Computed properties of CuAg3 (Pm-3m)

CuAg3 was modelled from CuIn3 (P3m1; itself made from In by substitution) by relaxing it anew from a structure of space group Pm-3m, then replacing In by Ag.

Method
Structure relaxed by r2SCAN in the program VASP. Relaxed separately: PBEsol (GPAW), the machine-learned potential PET-OMat-S and LDA (VASP).

Computing times, on virtual CPUs of a shared Intel Xeon server
Method | k-points | One run
r2SCAN (VASP) | 8×8×8 | not given
r2SCAN (GPAW) | 8×8×8 | 82 s on 4 CPUs
PBEsol (GPAW) | 8×8×8 | 33 s on 2 CPUs
LDA (VASP) | 8×8×8 | not given
SCAN (VASP) | 8×8×8 | not given
PET-OMat-S | n/a | under 1 s on 1 CPU
One run is the wall time to compute the 4-atom cell from scratch, at fixed geometry with those k-points, plus any analysis of its bands, orbitals and charges, which differs between methods.

The Fermi velocity is from interpolated bands, which at times puts it 10 to 20% too low. The density of states is a broadened average over interpolated bands, and can be 20% or more from the value at the Fermi level itself.

Structure
The crystal is cubic, Pm-3m (No. 221), with a = 3.995 Å. Its sites are Cu 1a (0, 0, 0); Ag 3c (0, 1/2, 1/2).

Properties
Property | r2SCAN | PBEsol | PET-OMat-S | LDA
Formation energy (eV/atom) | 0.083 | 0.067 | 0.074 | 0.073
Volume per atom (Å³) | 15.94 | 15.46 | 16.38 | 14.89
Bulk modulus (GPa) | n/a | n/a | 95 | n/a
Density of states at E_F (states/eV per atom) | 0.32 | 0.34 | n/a | 0.33
Highest phonon at Γ (cm⁻¹) | n/a | 192 | 173 | 202
Mean Fermi velocity (10⁵ m/s) | 10.5 | 9.6 | n/a | 9.7

It has no band gap in r2SCAN. With 11×11×11 k-points in place of 8×8×8, r2SCAN gives a density of states at E_F of 0.28 states/eV per atom.

Stability
At 0 K, PBEsol finds no imaginary vibration at the zone centre. In r2SCAN it is unstable against its elements.